Relaxed structures: Ag

In pure Ag, one Ag atom in 36 (site 2 of 2) was replaced by Li, Cu or Zn. All runs used one cell of 36 atoms, in which the atoms and the lattice relaxed.

Li substituting for Ag (site 2 of 2) in Ag (P63/mmc), 1 in 36, relaxed in r2SCAN:
{"group": "P-6m2", "cell": {"a": 8.698, "c": 9.484}, "sites": [["Ag", "1c", "1/3", "2/3", 0], ["Ag", "1e", "2/3", "1/3", 0], ["Ag", "3k", 0.1111, 0.2221, 0.5], ["Ag", "3k", 0.1114, 0.5557, 0.5], ["Ag", "3k", 0.4451, 0.2226, 0.5], ["Ag", "6l", 0.3312, 0.0001, 0], ["Ag", "6n", 0.2208, 0.1104, 0.2483], ["Ag", "6n", 0.2218, 0.4435, 0.2494], ["Ag", "6n", 0.5555, 0.111, 0.2497], ["Li", "1a", 0, 0, 0]]}

Li substituting for Ag (site 2 of 2) in Ag (P63/mmc), 1 in 36, relaxed in PBEsol:
{"group": "P-6m2", "cell": {"a": 8.596, "c": 9.353}, "sites": [["Ag", "1c", "1/3", "2/3", 0], ["Ag", "1e", "2/3", "1/3", 0], ["Ag", "3k", 0.111, 0.2221, 0.5], ["Ag", "3k", 0.1113, 0.5556, 0.5], ["Ag", "3k", 0.4451, 0.2225, 0.5], ["Ag", "6l", 0.3315, 0.0001, 0], ["Ag", "6n", 0.221, 0.1105, 0.2485], ["Ag", "6n", 0.2218, 0.4436, 0.2495], ["Ag", "6n", 0.5554, 0.1109, 0.2496], ["Li", "1a", 0, 0, 0]]}

Li substituting for Ag (site 2 of 2) in Ag (P63/mmc), 1 in 36, relaxed in r2SCAN+SOC:
{"group": "P-6m2", "cell": {"a": 8.692, "c": 9.481}, "sites": [["Ag", "1c", "1/3", "2/3", 0], ["Ag", "1e", "2/3", "1/3", 0], ["Ag", "3k", 0.1111, 0.2222, 0.5], ["Ag", "3k", 0.1114, 0.5557, 0.5], ["Ag", "3k", 0.4451, 0.2226, 0.5], ["Ag", "6l", 0.3313, 0.0001, 0], ["Ag", "6n", 0.2208, 0.1104, 0.2483], ["Ag", "6n", 0.2218, 0.4435, 0.2494], ["Ag", "6n", 0.5555, 0.111, 0.2497], ["Li", "1a", 0, 0, 0]]}

Li substituting for Ag (site 2 of 2) in Ag (P63/mmc), 1 in 36, relaxed in HSE06:
{"group": "P-6m2", "cell": {"a": 8.771, "c": 9.574}, "sites": [["Ag", "1c", "1/3", "2/3", 0], ["Ag", "1e", "2/3", "1/3", 0], ["Ag", "3k", 0.1111, 0.2222, 0.5], ["Ag", "3k", 0.1115, 0.5557, 0.5], ["Ag", "3k", 0.4454, 0.2227, 0.5], ["Ag", "6l", 0.3314, 0.0001, 0], ["Ag", "6n", 0.221, 0.1105, 0.2486], ["Ag", "6n", 0.2218, 0.4435, 0.2494], ["Ag", "6n", 0.5555, 0.111, 0.2497], ["Li", "1a", 0, 0, 0]]}

Cu substituting for Ag (site 2 of 2) in Ag (P63/mmc), 1 in 36, relaxed in r2SCAN:
{"group": "P-6m2", "cell": {"a": 8.683, "c": 9.47}, "sites": [["Ag", "1c", "1/3", "2/3", 0], ["Ag", "1e", "2/3", "1/3", 0], ["Ag", "3k", 0.1107, 0.2214, 0.5], ["Ag", "3k", 0.1107, 0.5553, 0.5], ["Ag", "3k", 0.4434, 0.2217, 0.5], ["Ag", "6l", 0.0006, 0.3295, 0], ["Ag", "6n", 0.2191, 0.1095, 0.2458], ["Ag", "6n", 0.2223, 0.4446, 0.2503], ["Ag", "6n", 0.5555, 0.1111, 0.2492], ["Cu", "1a", 0, 0, 0]]}

Cu substituting for Ag (site 2 of 2) in Ag (P63/mmc), 1 in 36, relaxed in PBEsol:
{"group": "P-6m2", "cell": {"a": 8.584, "c": 9.338}, "sites": [["Ag", "1c", "1/3", "2/3", 0], ["Ag", "1e", "2/3", "1/3", 0], ["Ag", "3k", 0.1107, 0.2214, 0.5], ["Ag", "3k", 0.1108, 0.5554, 0.5], ["Ag", "3k", 0.4435, 0.2218, 0.5], ["Ag", "6l", 0.0005, 0.3299, 0], ["Ag", "6n", 0.2193, 0.1097, 0.2462], ["Ag", "6n", 0.2223, 0.4446, 0.2503], ["Ag", "6n", 0.5555, 0.1111, 0.2493], ["Cu", "1a", 0, 0, 0]]}

Cu substituting for Ag (site 2 of 2) in Ag (P63/mmc), 1 in 36, relaxed in r2SCAN+SOC:
{"group": "P-6m2", "cell": {"a": 8.678, "c": 9.469}, "sites": [["Ag", "1c", "1/3", "2/3", 0], ["Ag", "1e", "2/3", "1/3", 0], ["Ag", "3k", 0.1107, 0.2214, 0.5], ["Ag", "3k", 0.1107, 0.5554, 0.5], ["Ag", "3k", 0.4434, 0.2217, 0.5], ["Ag", "6l", 0.0005, 0.3296, 0], ["Ag", "6n", 0.2191, 0.1096, 0.2458], ["Ag", "6n", 0.2223, 0.4446, 0.2503], ["Ag", "6n", 0.5555, 0.1111, 0.2492], ["Cu", "1a", 0, 0, 0]]}

Cu substituting for Ag (site 2 of 2) in Ag (P63/mmc), 1 in 36, relaxed in HSE06:
{"group": "P-6m2", "cell": {"a": 8.756, "c": 9.565}, "sites": [["Ag", "1c", "1/3", "2/3", 0], ["Ag", "1e", "2/3", "1/3", 0], ["Ag", "3k", 0.1107, 0.2215, 0.5], ["Ag", "3k", 0.1108, 0.5554, 0.5], ["Ag", "3k", 0.4436, 0.2218, 0.5], ["Ag", "6l", 0.0005, 0.3298, 0], ["Ag", "6n", 0.2195, 0.1097, 0.2462], ["Ag", "6n", 0.2222, 0.4445, 0.2503], ["Ag", "6n", 0.5555, 0.111, 0.2492], ["Cu", "1a", 0, 0, 0]]}

Zn substituting for Ag (site 2 of 2) in Ag (P63/mmc), 1 in 36, relaxed in r2SCAN:
{"group": "P-6m2", "cell": {"a": 8.696, "c": 9.477}, "sites": [["Ag", "1c", "1/3", "2/3", 0], ["Ag", "1e", "2/3", "1/3", 0], ["Ag", "3k", 0.1107, 0.2215, 0.5], ["Ag", "3k", 0.1109, 0.5555, 0.5], ["Ag", "3k", 0.444, 0.222, 0.5], ["Ag", "6l", 0.0004, 0.3311, 0], ["Ag", "6n", 0.2199, 0.11, 0.2466], ["Ag", "6n", 0.2223, 0.4447, 0.2502], ["Ag", "6n", 0.5556, 0.1111, 0.2495], ["Zn", "1a", 0, 0, 0]]}

Zn substituting for Ag (site 2 of 2) in Ag (P63/mmc), 1 in 36, relaxed in PBEsol:
{"group": "P-6m2", "cell": {"a": 8.583, "c": 9.372}, "sites": [["Ag", "1c", "1/3", "2/3", 0], ["Ag", "1e", "2/3", "1/3", 0], ["Ag", "3k", 0.1107, 0.2215, 0.5], ["Ag", "3k", 0.1109, 0.5555, 0.5], ["Ag", "3k", 0.4441, 0.2221, 0.5], ["Ag", "6l", 0.0004, 0.3312, 0], ["Ag", "6n", 0.2203, 0.1101, 0.247], ["Ag", "6n", 0.2223, 0.4446, 0.2502], ["Ag", "6n", 0.5556, 0.1112, 0.2495], ["Zn", "1a", 0, 0, 0]]}

Zn substituting for Ag (site 2 of 2) in Ag (P63/mmc), 1 in 36, relaxed in r2SCAN+SOC:
{"group": "P-6m2", "cell": {"a": 8.688, "c": 9.478}, "sites": [["Ag", "1c", "1/3", "2/3", 0], ["Ag", "1e", "2/3", "1/3", 0], ["Ag", "3k", 0.1107, 0.2214, 0.5], ["Ag", "3k", 0.1109, 0.5554, 0.5], ["Ag", "3k", 0.444, 0.222, 0.5], ["Ag", "6l", 0.0004, 0.3311, 0], ["Ag", "6n", 0.22, 0.11, 0.2466], ["Ag", "6n", 0.2224, 0.4447, 0.2502], ["Ag", "6n", 0.5556, 0.1112, 0.2496], ["Zn", "1a", 0, 0, 0]]}

Zn substituting for Ag (site 2 of 2) in Ag (P63/mmc), 1 in 36, relaxed in HSE06:
{"group": "P-6m2", "cell": {"a": 8.773, "c": 9.556}, "sites": [["Ag", "1c", "1/3", "2/3", 0], ["Ag", "1e", "2/3", "1/3", 0], ["Ag", "3k", 0.1107, 0.2215, 0.5], ["Ag", "3k", 0.111, 0.5555, 0.5], ["Ag", "3k", 0.4442, 0.2221, 0.5], ["Ag", "6l", 0.0003, 0.3312, 0], ["Ag", "6n", 0.2201, 0.1101, 0.2468], ["Ag", "6n", 0.2223, 0.4446, 0.2502], ["Ag", "6n", 0.5556, 0.1112, 0.2496], ["Zn", "1a", 0, 0, 0]]}

Zn substituting for Ag (site 2 of 2) in Ag (P63/mmc), 1 in 36, relaxed in HSE12s:
{"group": "P-6m2", "cell": {"a": 8.8, "c": 9.577}, "sites": [["Ag", "1c", "1/3", "2/3", 0], ["Ag", "1e", "2/3", "1/3", 0], ["Ag", "3k", 0.1107, 0.2215, 0.5], ["Ag", "3k", 0.1111, 0.5555, 0.5], ["Ag", "3k", 0.4442, 0.2221, 0.5], ["Ag", "6l", 0.0003, 0.3312, 0], ["Ag", "6n", 0.2201, 0.1101, 0.2469], ["Ag", "6n", 0.2223, 0.4446, 0.2502], ["Ag", "6n", 0.5556, 0.1111, 0.2496], ["Zn", "1a", 0, 0, 0]]}
